Relaxed structures: La2O2S

In La2O2S, every La atom was replaced by Y or Bi. Each began in the structure of La2O2S, and the atoms and the lattice relaxed within its symmetry.

Y2O2S (P-3m1), relaxed in PBE (GPAW):
{"group": "P-3m1", "cell": {"a": 3.798, "c": 6.609}, "sites": [["O", "2d", "1/3", "2/3", 0.8705], ["S", "1b", 0, 0, 0.5], ["Y", "2d", "1/3", "2/3", 0.217]]}

Bi2O2S (P-3m1), relaxed in PBE (GPAW):
{"group": "P-3m1", "cell": {"a": 3.994, "c": 6.835}, "sites": [["Bi", "2d", "1/3", "2/3", 0.2222], ["O", "2d", "1/3", "2/3", 0.8784], ["S", "1b", 0, 0, 0.5]]}

Y2O2S (P-3m1), held on the lattice of La2O2S, relaxed in PBE (GPAW):
{"group": "P-3m1", "cell": {"a": 4.069, "c": 6.97}, "sites": [["O", "2d", "1/3", "2/3", 0.8789], ["S", "1b", 0, 0, 0.5], ["Y", "2d", "1/3", "2/3", 0.206]]}
